Relaxed structures: CsAlBiH

Superlattices of CsAlBiH and CsAlAsH were built with (0001) interfaces. Each has n planes of Bi and then n of As, and n was varied. Indices refer to the conventional cell of the ordered crystal (P3m1). Each stands free: its atoms and lattice relaxed, so the two kinds of layer share one in-plane lattice. The two pure crystals are given unstrained, in the same structure.

CsAlBiH (P3m1), relaxed in TPSS (VASP):
{"group": "P3m1", "cell": {"a": 4.603, "c": 6.736}, "sites": [["Al", "1b", "1/3", "2/3", 0.4049], ["Bi", "1c", "2/3", "1/3", 0.5434], ["Cs", "1a", 0, 0, 0.9946], ["H", "1b", "1/3", "2/3", 0.1606]]}

CsAlBiH (P3m1), relaxed in HISS (our DFT code):
{"group": "P3m1", "cell": {"a": 4.541, "c": 6.724}, "sites": [["Al", "1b", "1/3", "2/3", 0.4079], ["Bi", "1c", "2/3", "1/3", 0.5425], ["Cs", "1a", 0, 0, 0.9888], ["H", "1b", "1/3", "2/3", 0.1642]]}

CsAlBiH (P3m1), relaxed in LDA (CP2K):
{"group": "P3m1", "cell": {"a": 4.504, "c": 6.384}, "sites": [["Al", "1b", "1/3", "2/3", 0.4084], ["Bi", "1c", "2/3", "1/3", 0.5488], ["Cs", "1a", 0, 0, 0.9922], ["H", "1b", "1/3", "2/3", 0.1541]]}

Cs2Al2BiAsH2 (P3m1), 1 + 1 superlattice, relaxed in PBEsol (GPAW):
{"group": "P3m1", "cell": {"a": 4.342, "c": 13.088}, "sites": [["Al", "1c", "2/3", "1/3", 0.2185], ["Al", "1c", "2/3", "1/3", 0.6978], ["As", "1b", "1/3", "2/3", 0.269], ["Bi", "1b", "1/3", "2/3", 0.7749], ["Cs", "1a", 0, 0, 0.0011], ["Cs", "1a", 0, 0, 0.479], ["H", "1c", "2/3", "1/3", 0.0921], ["H", "1c", "2/3", "1/3", 0.5711]]}

Cs2Al2BiAsH2 (P3m1), 1 + 1 superlattice, relaxed in r2SCAN (our DFT code):
{"group": "P3m1", "cell": {"a": 4.359, "c": 13.388}, "sites": [["Al", "1c", "2/3", "1/3", 0.2181], ["Al", "1c", "2/3", "1/3", 0.6981], ["As", "1b", "1/3", "2/3", 0.2664], ["Bi", "1b", "1/3", "2/3", 0.7727], ["Cs", "1a", 0, 0, 0.4779], ["Cs", "1a", 0, 0, 0.9989], ["H", "1c", "2/3", "1/3", 0.0959], ["H", "1c", "2/3", "1/3", 0.5753]]}

Cs2Al2BiAsH2 (P3m1), 1 + 1 superlattice, relaxed in TPSS (VASP):
{"group": "P3m1", "cell": {"a": 4.384, "c": 13.384}, "sites": [["Al", "1c", "2/3", "1/3", 0.2175], ["Al", "1c", "2/3", "1/3", 0.6969], ["As", "1b", "1/3", "2/3", 0.2663], ["Bi", "1b", "1/3", "2/3", 0.7732], ["Cs", "1a", 0, 0, 0.0012], ["Cs", "1a", 0, 0, 0.479], ["H", "1c", "2/3", "1/3", 0.0952], ["H", "1c", "2/3", "1/3", 0.5741]]}

Cs2Al2BiAsH2 (P3m1), 1 + 1 superlattice, relaxed in HISS (our DFT code):
{"group": "P3m1", "cell": {"a": 4.332, "c": 13.382}, "sites": [["Al", "1c", "2/3", "1/3", 0.2179], ["Al", "1c", "2/3", "1/3", 0.6985], ["As", "1b", "1/3", "2/3", 0.2669], ["Bi", "1b", "1/3", "2/3", 0.7725], ["Cs", "1a", 0, 0, 0.4775], ["Cs", "1a", 0, 0, 0.998], ["H", "1c", "2/3", "1/3", 0.096], ["H", "1c", "2/3", "1/3", 0.5761]]}

Cs2Al2BiAsH2 (P3m1), 1 + 1 superlattice, relaxed in LDA (CP2K):
{"group": "P3m1", "cell": {"a": 4.313, "c": 12.712}, "sites": [["Al", "1c", "2/3", "1/3", 0.2189], ["Al", "1c", "2/3", "1/3", 0.6983], ["As", "1b", "1/3", "2/3", 0.2698], ["Bi", "1b", "1/3", "2/3", 0.7744], ["Cs", "1a", 0, 0, 0.0004], ["Cs", "1a", 0, 0, 0.4788], ["H", "1c", "2/3", "1/3", 0.0919], ["H", "1c", "2/3", "1/3", 0.5709]]}

Cs2Al2BiAsH2 (P3m1), 2 + 2 superlattice, relaxed in HSE06 (our DFT code):
{"group": "P3m1", "cell": {"a": 4.354, "c": 26.839}, "sites": [["Al", "1c", "2/3", "1/3", 0.1139], ["Al", "1c", "2/3", "1/3", 0.3538], ["Al", "1c", "2/3", "1/3", 0.5941], ["Al", "1c", "2/3", "1/3", 0.8542], ["As", "1b", "1/3", "2/3", 0.1386], ["As", "1b", "1/3", "2/3", 0.3785], ["Bi", "1b", "1/3", "2/3", 0.6313], ["Bi", "1b", "1/3", "2/3", 0.8914], ["Cs", "1a", 0, 0, 0.0043], ["Cs", "1a", 0, 0, 0.2441], ["Cs", "1a", 0, 0, 0.484], ["Cs", "1a", 0, 0, 0.7442], ["H", "1c", "2/3", "1/3", 0.0528], ["H", "1c", "2/3", "1/3", 0.2927], ["H", "1c", "2/3", "1/3", 0.5327], ["H", "1c", "2/3", "1/3", 0.7928]]}

Cs2Al2BiAsH2 (P3m1), 2 + 2 superlattice, relaxed in PBEsol (GPAW):
{"group": "P3m1", "cell": {"a": 4.342, "c": 26.19}, "sites": [["Al", "1c", "2/3", "1/3", 0.1146], ["Al", "1c", "2/3", "1/3", 0.3537], ["Al", "1c", "2/3", "1/3", 0.5935], ["Al", "1c", "2/3", "1/3", 0.8544], ["As", "1b", "1/3", "2/3", 0.1396], ["As", "1b", "1/3", "2/3", 0.3792], ["Bi", "1b", "1/3", "2/3", 0.6324], ["Bi", "1b", "1/3", "2/3", 0.8928], ["Cs", "1a", 0, 0, 0.0063], ["Cs", "1a", 0, 0, 0.2443], ["Cs", "1a", 0, 0, 0.4836], ["Cs", "1a", 0, 0, 0.746], ["H", "1c", "2/3", "1/3", 0.0513], ["H", "1c", "2/3", "1/3", 0.2906], ["H", "1c", "2/3", "1/3", 0.5302], ["H", "1c", "2/3", "1/3", 0.791]]}

Cs2Al2BiAsH2 (P3m1), 2 + 2 superlattice, relaxed in r2SCAN (our DFT code):
{"group": "P3m1", "cell": {"a": 4.359, "c": 26.782}, "sites": [["Al", "1c", "2/3", "1/3", 0.1142], ["Al", "1c", "2/3", "1/3", 0.3538], ["Al", "1c", "2/3", "1/3", 0.594], ["Al", "1c", "2/3", "1/3", 0.8543], ["As", "1b", "1/3", "2/3", 0.1383], ["As", "1b", "1/3", "2/3", 0.378], ["Bi", "1b", "1/3", "2/3", 0.6312], ["Bi", "1b", "1/3", "2/3", 0.8915], ["Cs", "1a", 0, 0, 0.0045], ["Cs", "1a", 0, 0, 0.2441], ["Cs", "1a", 0, 0, 0.4838], ["Cs", "1a", 0, 0, 0.7442], ["H", "1c", "2/3", "1/3", 0.0531], ["H", "1c", "2/3", "1/3", 0.2928], ["H", "1c", "2/3", "1/3", 0.5326], ["H", "1c", "2/3", "1/3", 0.7929]]}

Cs2Al2BiAsH2 (P3m1), 2 + 2 superlattice, relaxed in TPSS (VASP):
{"group": "P3m1", "cell": {"a": 4.384, "c": 26.773}, "sites": [["Al", "1c", "2/3", "1/3", 0.1143], ["Al", "1c", "2/3", "1/3", 0.3532], ["Al", "1c", "2/3", "1/3", 0.5929], ["Al", "1c", "2/3", "1/3", 0.8538], ["As", "1b", "1/3", "2/3", 0.1385], ["As", "1b", "1/3", "2/3", 0.3778], ["Bi", "1b", "1/3", "2/3", 0.6314], ["Bi", "1b", "1/3", "2/3", 0.8919], ["Cs", "1a", 0, 0, 0.0064], ["Cs", "1a", 0, 0, 0.2444], ["Cs", "1a", 0, 0, 0.4836], ["Cs", "1a", 0, 0, 0.7459], ["H", "1c", "2/3", "1/3", 0.0531], ["H", "1c", "2/3", "1/3", 0.2922], ["H", "1c", "2/3", "1/3", 0.5315], ["H", "1c", "2/3", "1/3", 0.7924]]}

Cs2Al2BiAsH2 (P3m1), 2 + 2 superlattice, relaxed in HISS (our DFT code):
{"group": "P3m1", "cell": {"a": 4.332, "c": 26.768}, "sites": [["Al", "1c", "2/3", "1/3", 0.114], ["Al", "1c", "2/3", "1/3", 0.3538], ["Al", "1c", "2/3", "1/3", 0.5943], ["Al", "1c", "2/3", "1/3", 0.8544], ["As", "1b", "1/3", "2/3", 0.1385], ["As", "1b", "1/3", "2/3", 0.3784], ["Bi", "1b", "1/3", "2/3", 0.6312], ["Bi", "1b", "1/3", "2/3", 0.8913], ["Cs", "1a", 0, 0, 0.004], ["Cs", "1a", 0, 0, 0.2438], ["Cs", "1a", 0, 0, 0.4836], ["Cs", "1a", 0, 0, 0.7439], ["H", "1c", "2/3", "1/3", 0.053], ["H", "1c", "2/3", "1/3", 0.2929], ["H", "1c", "2/3", "1/3", 0.5331], ["H", "1c", "2/3", "1/3", 0.7932]]}

Cs2Al2BiAsH2 (P3m1), 2 + 2 superlattice, relaxed in LDA (CP2K):
{"group": "P3m1", "cell": {"a": 4.313, "c": 25.42}, "sites": [["Al", "1c", "2/3", "1/3", 0.1149], ["Al", "1c", "2/3", "1/3", 0.3539], ["Al", "1c", "2/3", "1/3", 0.5936], ["Al", "1c", "2/3", "1/3", 0.8547], ["As", "1b", "1/3", "2/3", 0.1404], ["As", "1b", "1/3", "2/3", 0.3794], ["Bi", "1b", "1/3", "2/3", 0.6317], ["Bi", "1b", "1/3", "2/3", 0.8928], ["Cs", "1a", 0, 0, 0.0057], ["Cs", "1a", 0, 0, 0.2448], ["Cs", "1a", 0, 0, 0.4839], ["Cs", "1a", 0, 0, 0.7448], ["H", "1c", "2/3", "1/3", 0.0514], ["H", "1c", "2/3", "1/3", 0.2905], ["H", "1c", "2/3", "1/3", 0.5299], ["H", "1c", "2/3", "1/3", 0.7909]]}

CsAlAsH (P3m1), relaxed in PBEsol (GPAW):
{"group": "P3m1", "cell": {"a": 4.136, "c": 6.53}, "sites": [["Al", "1b", "1/3", "2/3", 0.4265], ["As", "1c", "2/3", "1/3", 0.5411], ["Cs", "1a", 0, 0, 0.963], ["H", "1b", "1/3", "2/3", 0.1729]]}

CsAlAsH (P3m1), relaxed in r2SCAN (our DFT code):
{"group": "P3m1", "cell": {"a": 4.143, "c": 6.671}, "sites": [["Al", "1b", "1/3", "2/3", 0.4264], ["As", "1c", "2/3", "1/3", 0.5361], ["Cs", "1a", 0, 0, 0.9603], ["H", "1b", "1/3", "2/3", 0.1805]]}

CsAlAsH (P3m1), relaxed in TPSS (VASP):
{"group": "P3m1", "cell": {"a": 4.167, "c": 6.647}, "sites": [["Al", "1b", "1/3", "2/3", 0.4253], ["As", "1c", "2/3", "1/3", 0.5366], ["Cs", "1a", 0, 0, 0.963], ["H", "1b", "1/3", "2/3", 0.1784]]}

CsAlAsH (P3m1), relaxed in HISS (our DFT code):
{"group": "P3m1", "cell": {"a": 4.125, "c": 6.658}, "sites": [["Al", "1b", "1/3", "2/3", 0.4266], ["As", "1c", "2/3", "1/3", 0.5368], ["Cs", "1a", 0, 0, 0.9592], ["H", "1b", "1/3", "2/3", 0.1808]]}

CsAlAsH (P3m1), relaxed in LDA (CP2K):
{"group": "P3m1", "cell": {"a": 4.114, "c": 6.346}, "sites": [["Al", "1b", "1/3", "2/3", 0.427], ["As", "1c", "2/3", "1/3", 0.5418], ["Cs", "1a", 0, 0, 0.9621], ["H", "1b", "1/3", "2/3", 0.1725]]}
